Relaxed structures: MgZnSe2

The outermost plane of Se on both faces of a (11-20) film of MgZnSe2 was replaced by O or Te. The film has 16 atoms in its cell. They relaxed, at the in-plane lattice that an earlier step gave it.

A (11-20) film of MgZnSe2, about 8 Å thick, relaxed in PBEsol (VASP):
16
Lattice="6.7115 0 0 0 7.0767 0 0 0 19.1289" pbc="T T F"
Se 0.953 5.784 6.218
Se 4.123 1.276 6.43
Mg 6.538 0.814 6.94
Zn 3.108 6.292 7.051
Mg 0.124 4.717 8.357
Zn 3.454 2.355 8.484
Se 0.972 2.327 8.613
Se 4.217 4.743 8.564
Se 0.972 5.866 10.516
Se 4.217 1.204 10.565
Zn 3.454 5.893 10.645
Mg 0.124 1.178 10.772
Zn 3.108 2.754 12.078
Mg 6.538 4.352 12.189
Se 4.123 4.814 12.699
Se 0.953 2.245 12.911

A (11-20) film of MgZnSe2, about 8 Å thick, with O for the outermost Se, relaxed in PBEsol (VASP):
16
Lattice="6.7115 0 0 0 7.0767 0 0 0 19.6963" pbc="T T F"
Se 4.144 1.058 6.766
Mg 6.569 0.578 7.379
O 0.976 6.123 7.478
Zn 2.848 6.308 7.584
Se 0.99 2.399 8.731
Mg 0.236 4.841 8.696
Zn 3.492 2.3 8.759
Se 4.236 4.7 8.819
Se 4.236 1.162 10.877
Zn 3.492 5.838 10.938
Mg 0.236 1.303 11
Se 0.99 5.938 10.966
Zn 2.848 2.77 12.112
O 0.976 2.585 12.219
Mg 6.569 4.116 12.318
Se 4.144 4.596 12.93

A (11-20) film of MgZnSe2, about 8 Å thick, with Te for the outermost Se, relaxed in PBEsol (VASP):
16
Lattice="6.7115 0 0 0 7.0767 0 0 0 19.6963" pbc="T T F"
Te 0.941 5.684 6.208
Se 4.115 1.332 6.704
Mg 6.533 0.878 7.18
Zn 3.184 6.288 7.264
Mg 0.098 4.683 8.629
Zn 3.443 2.377 8.77
Se 0.967 2.305 8.929
Se 4.208 4.761 8.856
Se 4.208 1.223 10.84
Se 0.967 5.843 10.768
Zn 3.443 5.915 10.926
Mg 0.098 1.144 11.067
Zn 3.184 2.749 12.432
Mg 6.533 4.416 12.517
Se 4.115 4.87 12.992
Te 0.941 2.146 13.489
